Relaxed structures: PbI2

Biaxial strain was applied to PbI2 in the (0001) plane. Positive strain is tensile. The atoms and the rest of the lattice relaxed, so that the only stress is the imposed one.

PbI2 (P-3m1), relaxed in rev-vdW-DF2 (VASP):
{"group": "P-3m1", "cell": {"a": 4.572, "c": 7.019}, "sites": [["I", "2d", "1/3", "2/3", 0.2701], ["Pb", "1a", 0, 0, 0]]}

PbI2 (P-3m1), relaxed in LDA (GPAW):
{"group": "P-3m1", "cell": {"a": 4.469, "c": 6.789}, "sites": [["I", "2d", "1/3", "2/3", 0.2743], ["Pb", "1a", 0, 0, 0]]}

PbI2 (P-3m1), -3% biaxial strain in the (0001) plane, relaxed in rev-vdW-DF2 (VASP):
{"group": "P-3m1", "cell": {"a": 4.434, "c": 7.23}, "sites": [["I", "2d", "1/3", "2/3", 0.2728], ["Pb", "1a", 0, 0, 0]]}

PbI2 (P-3m1), -1.5% biaxial strain in the (0001) plane, relaxed in rev-vdW-DF2 (VASP):
{"group": "P-3m1", "cell": {"a": 4.503, "c": 7.128}, "sites": [["I", "2d", "1/3", "2/3", 0.2714], ["Pb", "1a", 0, 0, 0]]}

PbI2 (P-3m1), +1.5% biaxial strain in the (0001) plane, relaxed in rev-vdW-DF2 (VASP):
{"group": "P-3m1", "cell": {"a": 4.64, "c": 6.916}, "sites": [["I", "2d", "1/3", "2/3", 0.2686], ["Pb", "1a", 0, 0, 0]]}

PbI2 (P-3m1), +3% biaxial strain in the (0001) plane, relaxed in rev-vdW-DF2 (VASP):
{"group": "P-3m1", "cell": {"a": 4.709, "c": 6.808}, "sites": [["I", "2d", "1/3", "2/3", 0.2671], ["Pb", "1a", 0, 0, 0]]}

PbI2 (P-3m1), +3% biaxial strain in the (0001) plane, relaxed in LDA (GPAW):
{"group": "P-3m1", "cell": {"a": 4.603, "c": 6.574}, "sites": [["I", "2d", "1/3", "2/3", 0.2712], ["Pb", "1a", 0, 0, 0]]}

PbI2 (P-3m1), +3% biaxial strain in the (0001) plane, relaxed in r2SCAN+rVV10 (VASP):
{"group": "P-3m1", "cell": {"a": 4.707, "c": 6.859}, "sites": [["I", "2d", "1/3", "2/3", 0.2629], ["Pb", "1a", 0, 0, 0]]}

PbI2 (P-3m1), +3% biaxial strain in the (0001) plane, other dimensions held, relaxed in rev-vdW-DF2 (VASP):
{"group": "P-3m1", "cell": {"a": 4.709, "c": 7.026}, "sites": [["I", "2d", "1/3", "2/3", 0.261], ["Pb", "1a", 0, 0, 0]]}
